Magnetic moments of Li9Gd4Nd7Pd4 (Cmmm)

The starting structure is that of Nd11Pd4In9 (Cmmm), with the Nd on one of its sites replaced by Gd, and In replaced by Li.

VASP relaxed the atoms and the lattice in PBE+U, with PBE PAW potentials (Li_sv, Pd, Nd_3, Gd), a 520 eV cutoff, Gaussian smearing of 0.1 eV, U = 6 eV on Gd f and 2×2×7 k-points along the computed cell's own vectors. The spins are collinear and spin–orbit coupling is left out, so no moment has an orbital part. An atom's moment is the part within a sphere round it, so the atoms' moments needn't add up to the cell's. In a test, a search of spin orders like the one below ended with antiparallel spins for three in four known antiferromagnets, and with parallel ones for seven in eight ferromagnets.

Computing times, on virtual CPUs of a shared server
Method | k-points | Work | Runs | Total CPU time
PBE+U (VASP) | 2×2×7 | 1 cell of 24 atoms, relaxed | 5 | 17 h
A total includes any relaxation, mostly from another method's geometry, and further runs for band edges, spin states, other properties or references, whose cells and meshes can differ.

A machine-learned potential finds that the relaxed structure, once disturbed, distorts and gains about 39 meV per atom or more. The 4f electrons of Nd are frozen in the core, as in Nd³⁺, so no computed moment includes theirs. By Hund's rules the free ion has 3.27 μB, from spin and orbit together, and a crystal's field can lower that. The PBE+U formation energy is against the pure elements, each relaxed by the same method, and has no fitted corrections. In a test on known compounds, such values lay typically 0.05 eV per atom from measured enthalpies, and over 0.18 in one case of ten. It doesn't show whether the crystal is stable against other compounds.

Net spin moment of the 24-atom cell, without the 4f electrons of Nd: PBE+U gives 31.42 μB
Formation energy: PBE+U gives −0.159 eV/atom
Volume: PBE+U gives 25.92 Å³ per atom

In PBE+U the state given has parallel spins, and no gap or one of under 0.1 eV. Its spins started with sizes of 7 μB on Gd. The crystal was first relaxed from a start with parallel spins, and two other patterns of signs were then tried at that geometry. The first state is the one given. The nearest other had antiparallel spins that cancel, and lay 4 meV per atom of Gd above it. So small a difference leaves the true order open. The relaxation kept the symmetry of the atoms and their starting spins. Any distortions of under 0.02 Å were then averaged out.

The crystal is orthorhombic, Cmmm (No. 65), with a = 14.901 Å, b = 22.175 Å, c = 3.765 Å. These and the sites are of the conventional cell, and the computed one has 24 atoms.

Element | Site | Position | Spin moment in PBE+U, without the 4f electrons of Nd (μB)
Li | 8q | 0.1377, 0.0769, 1/2 | 0.00
Li | 8q | 0.1141, 0.2567, 1/2 | 0.00
Li | 2b | 0, 1/2, 0 | 0.00
Pd | 8q | 0.3555, 0.0973, 1/2 | −0.01
Nd | 4g | 0.2861, 0, 0 | 0.01
Nd | 4i | 0, 0.3563, 0 | 0.01
Nd | 4i | 0, 0.1613, 0 | 0.09
Nd | 2a | 0, 0, 0 | 0.12
Gd | 8p | 0.2489, 0.1671, 0 | 7.04